Computed properties of CdZnP3Br (Cc)

This crystal was built from CdZnSb3I (Cc; itself made from Cd2As3I by substitution) by replacing Sb by P, then replacing I by Br.

How was it computed?
The geometry is from LDA (GPAW, 550 eV cutoff) under symmetry constraints. Single-point runs followed with the hybrid HSE06@PBE (GPAW). Values from the machine-learned potential PET-OMAD-S follow a separate relaxation.

Computing times, on virtual CPUs of a shared server
Method | k-points | One run
LDA (GPAW) | 4×4×4 | 2.9 min on 2 CPUs
r2SCAN (VASP) | 4×4×4 | not given
HSE06@PBE (GPAW) | 3×3×2 | 3.3 min on 2 CPUs
PET-OMAD-S | n/a | under 1 s on 1 CPU
One run is the wall time to compute the 12-atom cell from scratch, at fixed geometry with those k-points, plus any analysis of its bands, orbitals and charges, which differs between methods.

The HSE06@PBE k-mesh misses a band edge, which was reached by a step of 0.24 eV along the LDA bands. The formation energy's elemental references include the Br2 molecule and orthorhombic P.

Where are the atoms?
{"space_group": "Cc (No. 9)", "abc_angstrom": [7.724, 8.738, 7.257], "angles": [90, 100.23, 90], "sites": [["Zn", "4a", 0.4911, 0.3548, 0.4875], ["Cd", "4a", 0.0008, 0.3565, 0.4152], ["P", "4a", 0.1416, 0.554, 0.2476], ["P", "4a", 0.2472, 0.7085, 0.475], ["P", "4a", 0.3845, 0.4582, 0.1829], ["Br", "4a", 0.269, 0.1381, 0.4631]]}

What does the calculation predict?
Property | LDA | HSE06@PBE | PET-OMAD-S
Band gap (eV) | 1.15 | 1.98 | n/a
Formation energy (eV/atom) | −0.403 | n/a | −0.355
Volume per atom (Å³) | 20.08 | n/a | 20.83
Bulk modulus (GPa) | n/a | n/a | 51

In LDA the gap is indirect; the valence edge is mainly P p.

What is known of its stability?
At 0 K, PET-OMAD-S finds no imaginary vibration in a supercell of 48 atoms.